Relaxed structures: AlCu

In AlCu, every Cu atom was replaced by Ti, Ni or Rh. Each began in the structure of AlCu, and the atoms and the lattice relaxed within its symmetry.

AlCu (C2/m), relaxed in r2SCAN (VASP):
{"group": "C2/m", "cell": {"a": 11.972, "b": 4.059, "c": 6.846, "beta": 124.72}, "sites": [["Al", "2d", 0, 0.5, 0.5], ["Al", "4i", 0.1226, 0.5, 0.2399], ["Al", "4i", 0.1555, 0, 0.8501], ["Cu", "2a", 0, 0, 0], ["Cu", "4i", 0.1089, 0, 0.4458], ["Cu", "4i", 0.242, 0.5, 0.7246]]}

AlTi (C2/m), unstable to distortion according to a learned potential, relaxed in r2SCAN (VASP):
{"group": "C2/m", "cell": {"a": 12.554, "b": 4.544, "c": 7.406, "beta": 121.51}, "sites": [["Al", "2d", 0, 0.5, 0.5], ["Al", "4i", 0.1215, 0.5, 0.2445], ["Al", "4i", 0.1752, 0, 0.8649], ["Ti", "2a", 0, 0, 0], ["Ti", "4i", 0.0962, 0, 0.4387], ["Ti", "4i", 0.244, 0.5, 0.6953]]}

AlTi (C2/m), unstable to distortion according to a learned potential, relaxed in PBEsol (Quantum ESPRESSO):
{"group": "C2/m", "cell": {"a": 12.454, "b": 4.523, "c": 7.351, "beta": 121.84}, "sites": [["Al", "2d", 0, 0.5, 0.5], ["Al", "4i", 0.1188, 0.5, 0.2405], ["Al", "4i", 0.1748, 0, 0.8648], ["Ti", "2a", 0, 0, 0], ["Ti", "4i", 0.0976, 0, 0.4386], ["Ti", "4i", 0.2452, 0.5, 0.6955]]}

AlNi (C2/m), relaxed in r2SCAN (VASP):
{"group": "C2/m", "cell": {"a": 11.513, "b": 3.948, "c": 6.587, "beta": 122.58}, "sites": [["Al", "2d", 0, 0.5, 0.5], ["Al", "4i", 0.1278, 0.5, 0.2442], ["Al", "4i", 0.1539, 0, 0.8519], ["Ni", "2a", 0, 0, 0], ["Ni", "4i", 0.102, 0, 0.4446], ["Ni", "4i", 0.2433, 0.5, 0.7194]]}

AlNi (C2/m), relaxed in PBEsol (Quantum ESPRESSO):
{"group": "C2/m", "cell": {"a": 11.501, "b": 3.946, "c": 6.578, "beta": 122.53}, "sites": [["Al", "2d", 0, 0.5, 0.5], ["Al", "4i", 0.1271, 0.5, 0.2423], ["Al", "4i", 0.1536, 0, 0.8521], ["Ni", "2a", 0, 0, 0], ["Ni", "4i", 0.1028, 0, 0.4453], ["Ni", "4i", 0.2431, 0.5, 0.7188]]}

AlRh (C2/m), relaxed in r2SCAN (VASP):
{"group": "C2/m", "cell": {"a": 12.256, "b": 4.053, "c": 7.005, "beta": 121.33}, "sites": [["Al", "2d", 0, 0.5, 0.5], ["Al", "4i", 0.1338, 0.5, 0.2551], ["Al", "4i", 0.1518, 0, 0.8526], ["Rh", "2a", 0, 0, 0], ["Rh", "4i", 0.0949, 0, 0.4395], ["Rh", "4i", 0.2414, 0.5, 0.736]]}

AlRh (C2/m), relaxed in PBEsol (Quantum ESPRESSO):
{"group": "C2/m", "cell": {"a": 12.21, "b": 4.054, "c": 6.97, "beta": 121.28}, "sites": [["Al", "2d", 0, 0.5, 0.5], ["Al", "4i", 0.133, 0.5, 0.2532], ["Al", "4i", 0.1518, 0, 0.8528], ["Rh", "2a", 0, 0, 0], ["Rh", "4i", 0.0956, 0, 0.4404], ["Rh", "4i", 0.2412, 0.5, 0.7342]]}

AlRh (C2/m), held on the lattice of AlCu, relaxed in r2SCAN (VASP):
{"group": "C2/m", "cell": {"a": 11.972, "b": 4.059, "c": 6.845, "beta": 124.72}, "sites": [["Al", "2d", 0, 0.5, 0.5], ["Al", "4i", 0.1315, 0.5, 0.2543], ["Al", "4i", 0.1585, 0, 0.8562], ["Rh", "2a", 0, 0, 0], ["Rh", "4i", 0.0938, 0, 0.4398], ["Rh", "4i", 0.2405, 0.5, 0.728]]}

AlRh (C2/m), held on the lattice of AlCu, relaxed in PBEsol (Quantum ESPRESSO):
{"group": "C2/m", "cell": {"a": 11.944, "b": 4.05, "c": 6.823, "beta": 124.69}, "sites": [["Al", "2d", 0, 0.5, 0.5], ["Al", "4i", 0.1304, 0.5, 0.2521], ["Al", "4i", 0.1583, 0, 0.8568], ["Rh", "2a", 0, 0, 0], ["Rh", "4i", 0.0944, 0, 0.4407], ["Rh", "4i", 0.2405, 0.5, 0.7262]]}
